Relaxed structures: AlNbN2

Films of AlNbN2 with (11-20) faces were cut to different thicknesses. Each has the bulk's composition, and bare surfaces. Indices refer to the conventional cell of the ordered crystal (R-3m). The in-plane lattice was held at the bulk's, and all atoms relaxed.

AlNbN2 (R-3m), relaxed in r2SCAN (VASP):
{"group": "R-3m", "cell": {"a": 2.897, "c": 15.654}, "sites": [["Al", "3a", 0, 0, 0], ["N", "6c", 0, 0, 0.2616], ["Nb", "3b", 0, 0, 0.5]]}

AlNbN2 (R-3m), relaxed in PBEsol (GPAW):
{"group": "R-3m", "cell": {"a": 2.891, "c": 15.58}, "sites": [["Al", "3a", 0, 0, 0], ["N", "6c", 0, 0, 0.2604], ["Nb", "3b", 0, 0, 0.5]]}

The (11-20) surface of AlNbN2 (R-3m), 4.3 Å film, relaxed in r2SCAN (VASP):
12
Lattice="5.4791 0.0034 0 -1.5348 4.7775 0 0 0 15.8904" pbc="T T F"
N 0.867 1.207 6.512
N 3.077 3.573 6.512
Nb 2.74 0.002 6.637
Al -0.767 2.389 6.611
Al 0 0 7.945
N 3.89 1.232 7.945
Nb 1.972 2.39 7.945
N 0.055 3.549 7.945
Nb 2.74 0.002 9.253
Al -0.767 2.389 9.279
N 0.867 1.207 9.379
N 3.077 3.573 9.379

The (11-20) surface of AlNbN2 (R-3m), 4.3 Å film, relaxed in PBEsol (GPAW):
12
Lattice="5.4548 -0.0008 0 -1.5317 4.7677 0 0 0 15.8904" pbc="T T F"
N 0.904 1.187 6.516
N 3.019 3.58 6.516
Nb 2.727 0 6.622
Al -0.766 2.384 6.58
Al 0 0 7.945
N 3.84 1.225 7.945
Nb 1.962 2.383 7.945
N 0.083 3.542 7.945
Nb 2.727 0 9.269
Al -0.766 2.384 9.31
N 0.904 1.187 9.375
N 3.019 3.58 9.375

The (11-20) surface of AlNbN2 (R-3m), 5.8 Å film, relaxed in r2SCAN (VASP):
16
Lattice="5.4791 0.0034 0 -1.5348 4.7775 0 0 0 17.3356" pbc="T T F"
N 0.916 1.203 6.516
N 3.029 3.578 6.516
Nb 2.74 0.002 6.636
Al -0.767 2.389 6.665
Al 0 0 7.738
N 3.907 1.244 7.885
N 0.037 3.537 7.885
Nb 1.972 2.39 8.039
Nb 2.74 0.002 9.296
N 0.804 1.148 9.451
N 3.14 3.633 9.451
Al -0.767 2.389 9.598
Al 0 0 10.671
Nb 1.972 2.39 10.699
N 3.796 1.189 10.82
N 0.148 3.592 10.82

The (11-20) surface of AlNbN2 (R-3m), 5.8 Å film, relaxed in PBEsol (GPAW):
16
Lattice="5.4548 -0.0008 0 -1.5317 4.7677 0 0 0 17.3356" pbc="T T F"
N 0.944 1.179 6.52
N 2.979 3.588 6.52
Nb 2.727 0 6.643
Al -0.766 2.384 6.605
Al 0 0 7.769
N 3.866 1.243 7.89
N 0.058 3.523 7.89
Nb 1.962 2.383 8.008
Nb 2.727 0 9.328
N 0.823 1.14 9.446
N 3.1 3.627 9.446
Al -0.766 2.384 9.566
Al 0 0 10.73
Nb 1.962 2.383 10.693
N 3.745 1.204 10.815
N 0.178 3.563 10.815

The (11-20) surface of AlNbN2 (R-3m), 7.2 Å film, relaxed in r2SCAN (VASP):
20
Lattice="5.4791 0.0034 0 -1.5348 4.7775 0 0 0 18.7808" pbc="T T F"
N 0.817 1.236 6.489
N 3.128 3.545 6.489
Nb 2.74 0.002 6.631
Al -0.767 2.389 6.653
Nb 1.972 2.39 7.744
Al 0 0 7.849
N 3.895 1.225 7.925
N 0.049 3.556 7.925
Nb 2.74 0.002 9.39
N 0.846 1.158 9.39
Al -0.767 2.389 9.39
N 3.098 3.623 9.39
Al 0 0 10.932
N 3.895 1.225 10.856
N 0.049 3.556 10.856
Nb 1.972 2.39 11.037
Nb 2.74 0.002 12.15
Al -0.767 2.389 12.128
N 0.817 1.236 12.292
N 3.128 3.545 12.292

The (11-20) surface of AlNbN2 (R-3m), 7.2 Å film, relaxed in PBEsol (GPAW):
20
Lattice="5.4548 -0.0008 0 -1.5317 4.7677 0 0 0 18.7808" pbc="T T F"
N 0.881 1.204 6.512
N 3.042 3.563 6.512
Nb 2.727 0 6.635
Al -0.766 2.384 6.571
Al 0 0 7.849
Nb 1.962 2.383 7.789
N 3.854 1.221 7.909
N 0.07 3.546 7.909
Nb 2.727 0 9.39
N 0.843 1.154 9.39
Al -0.766 2.384 9.39
N 3.08 3.613 9.39
Al 0 0 10.932
N 3.854 1.221 10.872
N 0.07 3.546 10.872
Nb 1.962 2.383 10.992
Nb 2.727 0 12.145
Al -0.766 2.384 12.21
N 0.881 1.204 12.269
N 3.042 3.563 12.269

The (11-20) surface of AlNbN2 (R-3m), 8.7 Å film, relaxed in r2SCAN (VASP):
24
Lattice="5.4791 0.0034 0 -1.5348 4.7775 0 0 0 20.226" pbc="T T F"
N 0.832 1.241 6.477
N 3.112 3.54 6.477
Nb 2.74 0.002 6.594
Al -0.767 2.389 6.661
Al 0 0 7.779
Nb 1.972 2.39 7.807
N 3.914 1.234 7.91
N 0.031 3.547 7.91
Nb 2.74 0.002 9.206
N 0.864 1.151 9.406
N 3.08 3.63 9.406
Al -0.767 2.389 9.463
Al 0 0 10.763
N 3.847 1.241 10.82
N 0.097 3.539 10.82
Nb 1.972 2.39 11.02
N 0.798 1.158 12.316
N 3.146 3.623 12.316
Nb 2.74 0.002 12.419
Al -0.767 2.389 12.447
Al 0 0 13.565
Nb 1.972 2.39 13.632
N 3.88 1.151 13.749
N 0.064 3.63 13.749

The (11-20) surface of AlNbN2 (R-3m), 8.7 Å film, relaxed in PBEsol (GPAW):
24
Lattice="5.4548 -0.0008 0 -1.5317 4.7677 0 0 0 20.226" pbc="T T F"
N 0.887 1.215 6.499
N 3.036 3.552 6.499
Nb 2.727 0 6.616
Al -0.766 2.384 6.614
Al 0 0 7.8
N 3.871 1.232 7.908
Nb 1.962 2.383 7.864
N 0.052 3.535 7.908
Nb 2.727 0 9.251
N 0.858 1.147 9.402
Al -0.766 2.384 9.449
N 3.065 3.62 9.402
Al 0 0 10.777
N 3.831 1.236 10.824
N 0.092 3.53 10.824
Nb 1.962 2.383 10.975
N 0.818 1.151 12.318
N 3.105 3.616 12.318
Nb 2.727 0 12.362
Al -0.766 2.384 12.426
Al 0 0 13.612
Nb 1.962 2.383 13.61
N 3.802 1.168 13.727
N 0.121 3.599 13.727
